Relaxed structures: Mg5Zn4

Films of Mg5Zn4 with (100) faces were cut to different thicknesses. Each has the bulk's composition, and bare surfaces. Indices refer to the conventional cell of the ordered crystal (I4/mmm). On the cubic axes of the simpler crystal in which Mg and Zn aren't told apart, (100) is of the type {110}. The in-plane lattice was held at the bulk's, and all atoms relaxed.

Mg5Zn4 (I4/mmm), relaxed in r2SCAN+D3(BJ)-ATM:
{"group": "I4/mmm", "cell": {"a": 8.684, "c": 4.202}, "sites": [["Mg", "2a", 0, 0, 0], ["Mg", "8h", 0.1721, 0.1721, 0.5], ["Zn", "8i", 0, 0.3461, 0]]}

The (100) surface of Mg5Zn4 (I4/mmm), 4.4 Å film, relaxed in r2SCAN:
9
Lattice="4.2322 0 0 0 8.7388 0 0 0 16.0047" pbc="T T F"
Mg 0 2.723 6.385
Mg 0 6.016 6.385
Zn 0 0 6.716
Zn 2.116 1.343 8.002
Mg 2.116 4.369 8.002
Zn 2.116 7.396 8.002
Zn 0 0 9.289
Mg 0 2.723 9.619
Mg 0 6.016 9.619

The (100) surface of Mg5Zn4 (I4/mmm), 4.4 Å film, relaxed in PBEsol:
9
Lattice="4.2152 0 0 0 8.7325 0 0 0 16.0047" pbc="T T F"
Mg 0 2.719 6.376
Mg 0 6.014 6.376
Zn 0 0 6.72
Zn 2.108 1.338 8.002
Mg 2.108 4.366 8.002
Zn 2.108 7.394 8.002
Zn 0 0 9.285
Mg 0 2.719 9.629
Mg 0 6.014 9.629

The (100) surface of Mg5Zn4 (I4/mmm), 4.4 Å film, relaxed in r2SCAN+D3(BJ)-ATM:
9
Lattice="4.2021 0 0 0 8.684 0 0 0 16.0047" pbc="T T F"
Mg 0 2.71 6.384
Mg 0 5.974 6.384
Zn 0 0 6.721
Zn 2.101 1.338 8.002
Mg 2.101 4.342 8.002
Zn 2.101 7.346 8.002
Zn 0 0 9.283
Mg 0 2.71 9.621
Mg 0 5.974 9.621

The (100) surface of Mg5Zn4 (I4/mmm), 8.7 Å film, relaxed in r2SCAN:
18
Lattice="4.2322 0 0 0 8.7388 0 0 0 20.3683" pbc="T T F"
Mg 0 2.624 6.296
Mg 0 6.115 6.296
Zn 0 0 7.255
Mg 2.116 4.369 7.685
Zn 2.116 1.381 7.86
Zn 2.116 7.358 7.86
Mg 0 2.799 9.342
Mg 0 5.94 9.342
Zn 0 0 9.832
Zn 2.116 4.369 10.536
Mg 2.116 1.571 11.026
Mg 2.116 7.168 11.026
Zn 0 2.989 12.508
Zn 0 5.75 12.508
Mg 0 0 12.683
Zn 2.116 4.369 13.113
Mg 2.116 1.745 14.073
Mg 2.116 6.994 14.073

The (100) surface of Mg5Zn4 (I4/mmm), 8.7 Å film, relaxed in PBEsol:
18
Lattice="4.2152 0 0 0 8.7325 0 0 0 20.3683" pbc="T T F"
Mg 0 2.617 6.315
Mg 0 6.115 6.315
Zn 0 0 7.238
Mg 2.108 4.366 7.703
Zn 2.108 1.375 7.911
Zn 2.108 7.357 7.911
Mg 0 2.811 9.363
Mg 0 5.921 9.363
Zn 0 0 9.808
Zn 2.108 4.366 10.56
Mg 2.108 1.555 11.005
Mg 2.108 7.178 11.005
Zn 0 2.991 12.458
Zn 0 5.742 12.458
Mg 0 0 12.665
Zn 2.108 4.366 13.13
Mg 2.108 1.749 14.053
Mg 2.108 6.983 14.053

The (100) surface of Mg5Zn4 (I4/mmm), 8.7 Å film, relaxed in r2SCAN+D3(BJ)-ATM:
18
Lattice="4.2021 0 0 0 8.684 0 0 0 20.3683" pbc="T T F"
Mg 0 2.616 6.31
Mg 0 6.068 6.31
Zn 0 0 7.229
Mg 2.101 4.342 7.717
Zn 2.101 1.37 7.895
Zn 2.101 7.314 7.895
Mg 0 2.789 9.354
Mg 0 5.895 9.354
Zn 0 0 9.8
Zn 2.101 4.342 10.568
Mg 2.101 1.553 11.014
Mg 2.101 7.131 11.014
Zn 0 2.972 12.473
Zn 0 5.712 12.473
Mg 0 0 12.651
Zn 2.101 4.342 13.139
Mg 2.101 1.726 14.058
Mg 2.101 6.958 14.058

The (100) surface of Mg5Zn4 (I4/mmm), 13.1 Å film, relaxed in r2SCAN:
27
Lattice="4.2322 0 0 0 8.7388 0 0 0 24.7319" pbc="T T F"
Mg 0 2.693 6.303
Mg 0 6.046 6.303
Zn 0 0 6.994
Mg 2.116 4.369 7.832
Zn 2.116 1.355 7.858
Zn 2.116 7.384 7.858
Mg 0 2.858 9.405
Mg 0 5.881 9.405
Zn 0 0 9.549
Mg 2.116 1.524 10.867
Mg 2.116 7.215 10.867
Zn 2.116 4.369 10.993
Mg 0 0 12.366
Zn 0 3.034 12.366
Zn 0 5.705 12.366
Zn 2.116 4.369 13.739
Mg 2.116 1.524 13.865
Mg 2.116 7.215 13.865
Zn 0 0 15.183
Mg 0 2.858 15.327
Mg 0 5.881 15.327
Zn 2.116 1.355 16.873
Mg 2.116 4.369 16.899
Zn 2.116 7.384 16.873
Zn 0 0 17.737
Mg 0 2.693 18.428
Mg 0 6.046 18.428

The (100) surface of Mg5Zn4 (I4/mmm), 13.1 Å film, relaxed in PBEsol:
27
Lattice="4.2152 0 0 0 8.7325 0 0 0 24.7319" pbc="T T F"
Mg 0 2.688 6.297
Mg 0 6.045 6.297
Zn 0 0 7.003
Mg 2.108 4.366 7.824
Zn 2.108 1.358 7.878
Zn 2.108 7.375 7.878
Mg 0 2.864 9.405
Mg 0 5.868 9.405
Zn 0 0 9.556
Mg 2.108 1.525 10.87
Mg 2.108 7.208 10.87
Zn 2.108 4.366 10.996
Mg 0 0 12.366
Zn 0 3.035 12.366
Zn 0 5.698 12.366
Zn 2.108 4.366 13.736
Mg 2.108 1.525 13.862
Mg 2.108 7.208 13.862
Zn 0 0 15.176
Mg 0 2.864 15.326
Mg 0 5.868 15.326
Zn 2.108 1.358 16.854
Mg 2.108 4.366 16.908
Zn 2.108 7.375 16.854
Zn 0 0 17.729
Mg 0 2.688 18.435
Mg 0 6.045 18.435

The (100) surface of Mg5Zn4 (I4/mmm), 13.1 Å film, relaxed in r2SCAN+D3(BJ)-ATM:
27
Lattice="4.2021 0 0 0 8.684 0 0 0 24.7319" pbc="T T F"
Mg 0 2.682 6.323
Mg 0 6.002 6.323
Zn 0 0 7.005
Zn 2.101 1.35 7.892
Mg 2.101 4.342 7.86
Zn 2.101 7.334 7.892
Mg 0 2.842 9.421
Mg 0 5.842 9.421
Zn 0 0 9.556
Mg 2.101 1.514 10.877
Mg 2.101 7.17 10.877
Zn 2.101 4.342 11
Mg 0 0 12.366
Zn 0 3.013 12.366
Zn 0 5.671 12.366
Zn 2.101 4.342 13.731
Mg 2.101 1.514 13.855
Mg 2.101 7.17 13.855
Zn 0 0 15.176
Mg 0 2.842 15.31
Mg 0 5.842 15.31
Zn 2.101 1.35 16.84
Zn 2.101 7.334 16.84
Mg 2.101 4.342 16.872
Zn 0 0 17.727
Mg 0 2.682 18.409
Mg 0 6.002 18.409

The (100) surface of Mg5Zn4 (I4/mmm), 17.5 Å film, relaxed in r2SCAN:
36
Lattice="4.2322 0 0 0 8.7388 0 0 0 29.0954" pbc="T T F"
Mg 0 2.698 6.309
Mg 0 6.041 6.309
Zn 0 0 6.975
Mg 2.116 4.369 7.838
Zn 2.116 1.359 7.878
Zn 2.116 7.38 7.878
Mg 0 2.857 9.406
Mg 0 5.882 9.406
Zn 0 0 9.556
Mg 2.116 1.521 10.882
Mg 2.116 7.217 10.882
Zn 2.116 4.369 10.959
Zn 0 3.028 12.327
Zn 0 5.711 12.327
Mg 0 0 12.418
Zn 2.116 4.369 13.642
Mg 2.116 1.501 13.886
Mg 2.116 7.238 13.886
Mg 0 2.868 15.21
Mg 0 5.871 15.21
Zn 0 0 15.454
Mg 2.116 4.369 16.678
Zn 2.116 1.342 16.769
Zn 2.116 7.397 16.769
Zn 0 0 18.136
Mg 0 2.848 18.214
Mg 0 5.891 18.214
Zn 2.116 4.369 19.539
Mg 2.116 1.513 19.69
Mg 2.116 7.226 19.69
Zn 0 3.011 21.217
Zn 0 5.728 21.217
Mg 0 0 21.257
Zn 2.116 4.369 22.12
Mg 2.116 1.672 22.787
Mg 2.116 7.067 22.787

The (100) surface of Mg5Zn4 (I4/mmm), 17.5 Å film, relaxed in PBEsol:
36
Lattice="4.2152 0 0 0 8.7325 0 0 0 29.0954" pbc="T T F"
Mg 0 2.686 6.302
Mg 0 6.046 6.302
Zn 0 0 6.991
Mg 2.108 4.366 7.83
Zn 2.108 1.358 7.903
Zn 2.108 7.374 7.903
Mg 0 2.86 9.409
Mg 0 5.872 9.409
Zn 0 0 9.566
Mg 2.108 1.521 10.885
Mg 2.108 7.211 10.885
Zn 2.108 4.366 10.976
Zn 0 3.026 12.33
Zn 0 5.707 12.33
Mg 0 0 12.419
Zn 2.108 4.366 13.648
Mg 2.108 1.499 13.884
Mg 2.108 7.234 13.884
Mg 0 2.868 15.212
Mg 0 5.865 15.212
Zn 0 0 15.447
Mg 2.108 4.366 16.676
Zn 2.108 1.34 16.765
Zn 2.108 7.392 16.765
Zn 0 0 18.12
Mg 0 2.845 18.21
Mg 0 5.887 18.21
Zn 2.108 4.366 19.529
Mg 2.108 1.506 19.687
Mg 2.108 7.227 19.687
Zn 0 3.008 21.192
Zn 0 5.725 21.192
Mg 0 0 21.266
Zn 2.108 4.366 22.104
Mg 2.108 1.68 22.793
Mg 2.108 7.053 22.793

The (100) surface of Mg5Zn4 (I4/mmm), 17.5 Å film, relaxed in r2SCAN+D3(BJ)-ATM:
36
Lattice="4.2021 0 0 0 8.684 0 0 0 29.0954" pbc="T T F"
Mg 0 2.684 6.339
Mg 0 6 6.339
Zn 0 0 7.002
Zn 2.101 1.351 7.926
Mg 2.101 4.342 7.875
Zn 2.101 7.333 7.926
Mg 0 2.84 9.434
Mg 0 5.844 9.434
Zn 0 0 9.578
Mg 2.101 1.511 10.904
Mg 2.101 7.173 10.904
Zn 2.101 4.342 10.979
Zn 0 3.007 12.34
Zn 0 5.677 12.34
Mg 0 0 12.43
Zn 2.101 4.342 13.651
Mg 2.101 1.491 13.889
Mg 2.101 7.193 13.889
Mg 0 2.851 15.206
Mg 0 5.833 15.206
Zn 0 0 15.445
Mg 2.101 4.342 16.666
Zn 2.101 1.335 16.755
Zn 2.101 7.349 16.755
Zn 0 0 18.116
Mg 0 2.831 18.191
Mg 0 5.853 18.191
Zn 2.101 4.342 19.518
Mg 2.101 1.502 19.661
Mg 2.101 7.182 19.661
Mg 0 0 21.221
Zn 0 2.991 21.17
Zn 0 5.693 21.17
Zn 2.101 4.342 22.093
Mg 2.101 1.658 22.756
Mg 2.101 7.026 22.756
